Computed properties of HfTiVTa2C5 (Pm)

HfTiVTa2C5 was derived from Ti2VTa2C5 (R3m; itself made from TaC by substitution) by replacing 50% of the Ti by Hf in an ordered pattern.

Structure relaxed by r2SCAN in our DFT code. Relaxed separately: the hybrid HSE06 (our DFT code) and PBEsol (our DFT code).

Computing times, on virtual CPUs of a shared AMD EPYC server
Method | k-points | One run
r2SCAN (our DFT code) | 10×6×3 | 4.3 min on 2 CPUs
r2SCAN (VASP) | 10×6×3 | not given
PBEsol (our DFT code) | 10×6×3 | 3.5 min on 1 CPU
SCAN+rVV10 (VASP) | 10×6×3 | not given
r2SCAN+SOC (our DFT code) | 10×6×3 | 5.4 min on 6 CPUs
HSE06 (our DFT code) | 10×6×3 | 2.9 min on 12 CPUs
One run is the wall time to compute the 20-atom cell from scratch, at fixed geometry with those k-points, plus any analysis of its bands, orbitals and charges, which differs between methods.

The formation energy's elemental references include diamond-cubic C. HSE06 tends to make a metal's bands too wide and its moments too large, so a GGA is often nearer to measurement. The density of states is a broadened average over interpolated bands, and can be 20% or more from the value at the Fermi level itself.

The crystal is monoclinic (Pm). Its primitive cell in POSCAR format:
HfTiVTa2C5
1.0
1.5654 2.7114 0
4.699 -2.7129 -0.0017
1.5698 -0.9063 -12.6987
C Hf Ti V Ta
10 2 2 2 4
Direct
0.5 0.6024 0.6944
0 0.1028 0.6948
0 0.5054 0.4921
0.5 0.0018 0.4927
0.5 0.3831 0.3114
0 0.9068 0.3084
0.5 0.7962 0.1047
0 0.2999 0.104
0.5 0.2073 0.8965
0 0.695 0.8982
0 0.9994 0.0028
0 0.5943 0.2105
0.5 0.4983 0.0037
0.5 0.0982 0.2067
0.5 0.7117 0.404
0 0.1862 0.3993
0 0.4022 0.7969
0.5 0.9001 0.7974
0.5 0.3035 0.5892
0 0.8054 0.5921

Method | Formation energy (eV/atom) | Volume per atom (Å³) | Density of states within 0.4 eV of E_F (states/eV per atom)
r2SCAN | −0.825 | 10.79 | 0.31
HSE06 | −0.793 | 10.66 | 0.24
PBEsol | −0.738 | 10.58 | 0.33

It has no band gap in r2SCAN, and the states at the Fermi level are mainly V d and Ta d. It has none in HSE06 either.

At 0 K, the machine-learned potential MACE-MPA-0 finds no imaginary vibration in a supercell of 80 atoms. Its r2SCAN energy of mixing from Ti2VTa2C5 and Hf2VTa2C5 in the R3m structure is +11 meV/atom.